Relaxed structures: Be3ZnS2Se2

In Be3ZnS2Se2, every Zn atom was replaced by Mg, Cd, Hg or Pb. Each began in the structure of Be3ZnS2Se2, and the atoms and the lattice relaxed within its symmetry.

Be3CdS2Se2 (R3m), held on the lattice of Be3ZnS2Se2, relaxed in PBEsol (VASP):
{"group": "R3m", "cell": {"a": 3.615, "c": 35.707}, "sites": [["Be", "3a", 0, 0, 0.2391], ["Be", "3a", 0, 0, 0.4999], ["Be", "3a", 0, 0, 0.7601], ["Cd", "3a", 0, 0, 0.0043], ["S", "3a", 0, 0, 0.5568], ["S", "3a", 0, 0, 0.8169], ["Se", "3a", 0, 0, 0.0743], ["Se", "3a", 0, 0, 0.2988]]}
